Computed properties of Y2HfNbSi2 (P-4m2)

Y2HfNbSi2 was derived from Y2TaNbSi2 (P-4m2) by replacing Ta by Hf.

r2SCAN: meta-GGA DFT (our DFT code), gave the structure
PBEsol: plane-wave DFT (our DFT code), relaxed for itself

Computing times, on virtual CPUs of a shared AMD EPYC server
Method | k-points | One run
r2SCAN (our DFT code) | 9×9×5 | 42 s on 1 CPU
PBEsol (our DFT code) | 9×9×5 | 33 s on 1 CPU
r2SCAN+D3(BJ)-ATM (our DFT code) | 9×9×5 | 41 s on 1 CPU
OFR2 (VASP) | 9×9×5 | not given
HSE06 (our DFT code) | 7×7×4 | 83 s on 2 CPUs
PBEsol+DMFT (w2dynamics) | 10×10×6 | not given
One run is the wall time to compute the 6-atom cell from scratch, at fixed geometry with those k-points, plus any analysis of its bands, orbitals and charges, which differs between methods. DMFT's k-points and times are for primitive cells, which can have fewer atoms, and one run covers its bands and all the iterations of its loop.

The plasma energy is the unscreened one, from the bands' slopes on the Fermi surface, which was sampled on a fine grid of its own, and not on the k-mesh. It is not the plasmon's energy, which is shifted by transitions between bands. Among metals that have been measured, Drude fits to optical data mostly come within 10% of such values for simple and noble metals. They are up to about 40% lower for transition metals and their compounds, and lower still for strongly correlated ones. The mean over directions is a root mean square, and can be far from the value in any one direction: here the values in the basal plane and along c differ by a factor of up to 1.5. Spin-orbit coupling can matter with Hf: in tests on metals with 5d elements, it lowered the plasma energy by 5% typically and 17% at most. The resistivity is only the part that phonons cause in a perfect, ordered crystal, by the Boltzmann equation with harmonic phonons and no thermal expansion. In tests, half of 74 compounds measured 1.1 to 2 times r2SCAN's value, or 1.2 to 2.1 times PBEsol's, in part from their defects. A quarter measured more, carbides often several times as much, and a few about a third less than was computed. Spin-orbit coupling is left out, and can matter with Hf: in tests with Ta, W, Re, Ir and Pt, leaving it out put the resistivity 4 to 36% low. The mean over directions is the inverse of the mean conductivity, and is near a polycrystal's value.

The crystal is tetragonal (P-4m2). Its primitive cell in extended XYZ format, in Å:
6
Lattice="4.1005 0 0 0 4.1005 0 0 0 7.7292" pbc="T T T"
Si 0 2.05 5.823
Si 2.05 0 1.906
Y 0 2.05 2.682
Y 2.05 0 5.047
Nb 2.05 2.05 0
Hf 0 0 0

At 0 K, r2SCAN finds no imaginary vibration in a supercell of 108 atoms.

Property | r2SCAN | PBEsol
Formation energy (eV/atom) | −0.702 | −0.677
Volume per atom (Å³) | 21.66 | 20.98
Resistivity from phonons at 300 K (mean over directions), in μΩ cm | 58.4 | 59.3
Drude plasma energy (mean over directions), in eV | 2.57 | 2.68

It has no band gap in r2SCAN, and the states at the Fermi level are mainly Y d and Nb d. It has none in HSE06 either. Dynamical mean-field theory (PBEsol+DMFT in w2dynamics; U = 3 eV and J = 0.48 eV on Nb d) describes the paramagnet at 600 K. Such results depend on U and J. The paramagnet is a Fermi liquid. It has a mass enhancement of 1.0 and no large unscreened d moment.